Computed properties of C4H7BrINO2 (Cc)

This crystal was derived from C4H7BrINS2 (Cc) by replacing S by O.

Our DFT code relaxed the cell in HSE06, with our DFT code's soft PAW datasets, plane waves to 420 eV, Gaussian smearing of 0.02 eV. A copy was also relaxed with r2SCAN (our DFT code).

Computing times, on virtual CPUs of a shared AMD EPYC server
Method | k-points | One run
HSE06 (our DFT code) | 4×4×2 | 1.7 min on 4 CPUs
r2SCAN (our DFT code) | 4×4×2 | 2.3 min on 1 CPU
LAK (VASP) | 4×4×2 | not given
ωB97X (VASP) | 2×2×1 | not given
One run is the wall time to compute the 32-atom cell from scratch, at fixed geometry with those k-points, plus any analysis of its bands, orbitals and charges, which differs between methods.

An atom moved by 1.0 Å as the cell relaxed, so its bonds may not be those that it was built with. Spin-orbit coupling is left out of the properties listed below, though the crystal holds I. The formation energy's elemental references include the Br2 molecule, diamond-cubic C and the I2 molecule.

data_C4H7BrINO2
_symmetry_space_group_name_H-M 'Cc'
_symmetry_Int_Tables_number 9
_cell_length_a 15.819
_cell_length_b 6.027
_cell_length_c 12.984
_cell_angle_alpha 90
_cell_angle_beta 121.89
_cell_angle_gamma 90
loop_
_atom_site_label
_atom_site_fract_x
_atom_site_fract_y
_atom_site_fract_z
H1 0.3017 0.1775 0.0253
H2 0.2031 0.3334 0.0174
H3 0.193 0.1114 0.4034
H4 0.0933 0.0742 0.864
H5 0.3133 0.3309 0.2692
H6 0.4036 0.1546 0.2692
H7 0.3329 0.0587 0.3299
C1 0.193 0.0899 0.6257
C2 0.2347 0.1671 0.0293
C3 0.16 0.0007 0.439
C4 0.3307 0.1598 0.2592
N1 0.2565 0.0721 0.143
O1 0.189 0.1926 0.7052
O2 0.1315 0.1325 0.5082
Br1 0.4397 0.7084 0.111
I1 0.0646 0.5159 0.1541

Property | Method and value
Band gap (eV) | HSE06 gives 3.72, r2SCAN gives 2.70
Formation energy (eV/atom) | HSE06 gives −0.394, r2SCAN gives −0.401
Volume per atom (Å³) | HSE06 gives 16.42, r2SCAN gives 14.03
Harmonic-mean hole mass (m_e) | HSE06 gives 4.08

In HSE06 the gap is direct. ωB97X typically makes a semiconductor's gap 4.2 eV too wide. The hybrid ωB97X in the program VASP disagrees on the band gap, giving 8.70 eV. r2SCAN+D4 in our DFT code has no result, as its relaxation didn't settle in 14 steps. The machine-learned potential MACE-MPA-0 has no result, as it relaxes the parent to another structure.